Relaxed structures: InGa7TeSe7

One point defect at a time was put into InGa7TeSe7: Ga vacancy (site 3 of 7); Se vacancy (site 5 of 7). The perfect cell has 32 atoms. Its lattice was held, and the atoms relaxed.

InGa7TeSe7 (P1), relaxed in rev-vdW-DF2 (VASP):
32
Lattice="-1.2934 -3.8657 6.5581 1.2934 -3.8657 -6.5581 16.6988 1.9329 -0.0975" pbc="T T T"
Ga 12.432 -1.933 -5.478
Ga 14.86 -1.931 -4.971
Se 2.518 -3.868 -4.064
Te 10.518 -1.931 -3.604
Se 7.158 -3.867 -3.138
Se 15.716 -1.93 -2.655
Ga 11.602 -3.865 -2.184
Ga 11.602 0.001 -2.184
In 14.161 -3.863 -1.754
In 14.161 0.002 -1.754
Ga 3.193 -3.867 -1.649
Ga 5.601 -3.867 -1.173
Se 1.85 -5.801 -0.781
Se 1.85 -1.935 -0.781
Se 10.167 -3.865 -0.187
Se 10.167 0.001 -0.187
Se 6.534 -5.8 0.126
Se 6.534 -1.935 0.126
Se 14.925 -3.863 0.787
Se 14.925 0.003 0.787
Ga 11.138 -1.933 1.08
Ga 2.56 -5.8 1.622
Ga 2.56 -1.934 1.622
Ga 13.566 -1.931 1.587
Ga 4.968 -5.799 2.091
Ga 4.968 -1.934 2.091
Se 1.225 -3.868 2.494
Te 9.225 -1.931 2.955
Se 5.865 -3.867 3.42
Se 14.423 -1.93 3.903
Ga 1.9 -3.867 4.909
Ga 4.308 -3.867 5.385

A neutral Ga vacancy (site 3 of 7) in InGa7TeSe7 (P1), 32-atom cell, spin-polarized, relaxed in rev-vdW-DF2 (VASP):
31
Lattice="-1.2934 -3.8657 6.5581 1.2934 -3.8657 -6.5581 16.6988 1.9329 -0.0975" pbc="T T T"
Se 2.507 -3.906 -4.072
Te 10.766 -1.635 -3.768
Se 7.171 -3.898 -3.15
Se 15.775 -2.176 -2.519
Ga 11.671 -3.643 -2.337
In 14.166 -3.995 -1.661
Ga 3.191 -3.913 -1.659
In 14.339 -0.221 -1.596
Ga 5.609 -3.904 -1.184
Se 1.865 -5.852 -0.782
Se 1.859 -1.983 -0.782
Se 10.127 -3.424 -0.403
Se 10.413 0.416 -0.206
Se 6.546 -5.834 0.122
Se 6.529 -1.971 0.129
Ga 11.291 -5.22 0.848
Se 14.999 -0.387 0.91
Se 13.71 -4.577 1.011
Ga 11.126 -1.626 1.067
Ga 2.568 -5.846 1.623
Ga 2.546 -1.982 1.625
Ga 13.477 -2.075 1.677
Ga 4.983 -5.829 2.087
Ga 4.965 -1.97 2.095
Se 1.223 -3.924 2.498
Te 9.224 -1.768 2.941
Se 5.892 -3.9 3.415
Se 14.42 -2.076 3.977
Ga 10.541 -3.634 4.339
Ga 1.909 -3.921 4.907
Ga 4.324 -3.902 5.376

A neutral Se vacancy (site 5 of 7) in InGa7TeSe7 (P1), 32-atom cell, relaxed in rev-vdW-DF2 (VASP):
31
Lattice="-1.2934 -3.8657 6.5581 1.2934 -3.8657 -6.5581 16.6988 1.9329 -0.0975" pbc="T T T"
Ga 12.443 -1.929 -5.483
Ga 14.871 -1.927 -4.976
Ga 6.345 -1.953 -4.393
Te 10.529 -1.921 -3.61
Se 7.149 -3.875 -3.084
Se 15.768 -1.922 -2.674
Ga 11.628 -3.851 -2.194
Ga 11.632 0 -2.189
Ga 3.098 -3.995 -1.982
In 14.191 -3.843 -1.766
In 14.198 -0.004 -1.754
Ga 5.48 -3.897 -1.16
Ga 5.527 -0.033 -1.124
Se 1.779 -5.846 -0.751
Se 1.851 -2.015 -0.689
Se 10.195 -3.855 -0.195
Se 10.189 0.004 -0.197
Se 6.504 -5.826 0.138
Se 6.417 -1.975 0.177
Se 14.942 -3.865 0.782
Se 14.959 0.019 0.79
Ga 11.167 -1.923 1.073
Ga 2.701 -5.461 1.487
Ga 13.596 -1.92 1.582
Ga 2.357 -1.718 1.89
Ga 4.85 -1.929 2.15
Se 1.15 -3.891 2.555
Te 9.255 -1.928 2.952
Se 5.823 -3.851 3.488
Se 14.439 -1.923 3.902
Ga 1.819 -3.961 4.99
